Relaxed structures: HfZrTa2Te8

In HfZrTa2Te8, one Ta atom in 4 (site 2 of 2) was replaced by V or Nb. All runs used one cell of 24 atoms, in which the atoms and the lattice relaxed.

HfZrTa2Te8 (P2/m), relaxed in PBE+D3(BJ) (GPAW):
{"group": "P2/m", "cell": {"a": 6.476, "b": 3.739, "c": 13.164, "beta": 90.0}, "sites": [["Hf", "1c", 0, 0, 0.5], ["Ta", "1a", 0, 0, 0], ["Ta", "1e", 0.5, 0.5, 0], ["Te", "2m", 0.3319, 0, 0.3576], ["Te", "2m", 0.3334, 0, 0.8643], ["Te", "2n", 0.1653, 0.5, 0.6417], ["Te", "2n", 0.1667, 0.5, 0.1355], ["Zr", "1h", 0.5, 0.5, 0.5]]}

Nb substituting for Ta (site 2 of 2) in HfZrTa2Te8 (P2/m), 1 in 4, relaxed in r2SCAN+D3(BJ) (VASP):
{"group": "C2/m", "cell": {"a": 13.257, "b": 7.651, "c": 15.102, "beta": 116.02}, "sites": [["Hf", "4h", 0, 0.25, 0.5], ["Nb", "2a", 0, 0, 0], ["Ta", "2b", 0, 0.5, 0], ["Ta", "4e", 0.25, 0.25, 0], ["Te", "4i", 0.1025, 0.5, 0.8717], ["Te", "4i", 0.1031, 0, 0.8713], ["Te", "4i", 0.149, 0, 0.6338], ["Te", "4i", 0.149, 0.5, 0.6339], ["Te", "8j", 0.098, 0.25, 0.3652], ["Te", "8j", 0.1481, 0.2512, 0.1288], ["Zr", "4i", 0.25, 0, 0.5]]}

Nb substituting for Ta (site 2 of 2) in HfZrTa2Te8 (P2/m), 1 in 4, relaxed in PBE+D3(BJ) (GPAW):
{"group": "C2/m", "cell": {"a": 12.944, "b": 7.473, "c": 14.655, "beta": 116.2}, "sites": [["Hf", "4h", 0, 0.2499, 0.5], ["Nb", "2b", 0, 0.5, 0], ["Ta", "2a", 0, 0, 0], ["Ta", "4e", 0.25, 0.25, 0], ["Te", "4i", 0.0117, 0, 0.358], ["Te", "4i", 0.0117, 0.5, 0.3581], ["Te", "4i", 0.2345, 0, 0.1357], ["Te", "4i", 0.2348, 0.5, 0.1358], ["Te", "8j", 0.0155, 0.2496, 0.864], ["Te", "8j", 0.2373, 0.25, 0.6427], ["Zr", "4i", 0.25, 0, 0.5]]}
